Relaxed structures: CrSi2

Films of CrSi2 with (0001) faces were cut to different thicknesses. Each has the bulk's composition, and bare surfaces. The in-plane lattice was held at the bulk's, and all atoms relaxed.

The (0001) surface of CrSi2 (P6222), 12.6 Å film, relaxed in r2SCAN (VASP):
18
Lattice="4.3663 0 0 -2.1831 3.7813 0 0 0 23.5261" pbc="T T F"
Si 0.034 1.285 6.457
Si 2.149 2.496 6.457
Cr 2.183 0 6.661
Si 3.307 0.642 8.602
Cr 1.092 1.891 8.625
Si -1.124 3.139 8.602
Si 1.089 0.625 10.709
Cr -1.092 1.891 10.717
Si 1.094 3.156 10.709
Cr 2.183 0 12.809
Si -0.003 1.256 12.817
Si 2.187 2.525 12.817
Si 3.28 0.596 14.924
Cr 1.092 1.891 14.901
Si -1.097 3.185 14.924
Cr -1.092 1.891 16.865
Si 1.096 0.672 17.069
Si 1.087 3.11 17.069

The (0001) surface of CrSi2 (P6222), 12.6 Å film, relaxed in PBEsol (VASP):
18
Lattice="4.3668 0 0 -2.1834 3.7817 0 0 0 23.5261" pbc="T T F"
Si 0.034 1.285 6.453
Si 2.15 2.496 6.453
Cr 2.183 0 6.674
Si 3.305 0.641 8.603
Cr 1.092 1.891 8.64
Si -1.122 3.141 8.603
Si 1.091 0.624 10.71
Cr -1.092 1.891 10.72
Si 1.092 3.158 10.71
Cr 2.183 0 12.806
Si -0.005 1.257 12.816
Si 2.189 2.525 12.816
Si 3.281 0.599 14.923
Cr 1.092 1.891 14.886
Si -1.098 3.183 14.923
Cr -1.092 1.891 16.852
Si 1.096 0.672 17.073
Si 1.087 3.11 17.073
